Trigonal AuSbSe2 from first principles

This crystal was derived from AuInS2 (P3m1; itself made from MgSe by substitution) by replacing In by Sb, then replacing S by Se.

The geometry is from PBEsol (VASP, 520 eV cutoff) under symmetry constraints.

Computing times, on virtual CPUs of a shared server
Method | k-points | One run
PBEsol (VASP) | 8×8×5 | 57 s on 1 CPU
One run is the wall time to compute the 4-atom cell from scratch, at fixed geometry with those k-points, plus any analysis of its bands, orbitals and charges, which differs between methods.

A machine-learned potential finds that this structure, once disturbed, distorts and gains at least 148 meV per atom.

Trigonal, P3m1 (No. 156), with a = 4.635 Å, c = 6.120 Å
Se 1b (1/3, 2/3, 0.898), 1a (0, 0, 0.398)
Sb 1a (0, 0, 0.976)
Au 1b (1/3, 2/3, 0.477)

Sb has 4 Se at 2.58 to 2.72 Å; Au has 4 Se at 2.58 to 2.72 Å.

Property | PBEsol
Formation energy (eV/atom) | 0.077
Volume per atom (Å³) | 28.47

It has no band gap in PBEsol. The machine-learned potential SevenNet-0 has no result, as it relaxes the parent to another structure.

In PBEsol it is unstable against its elements.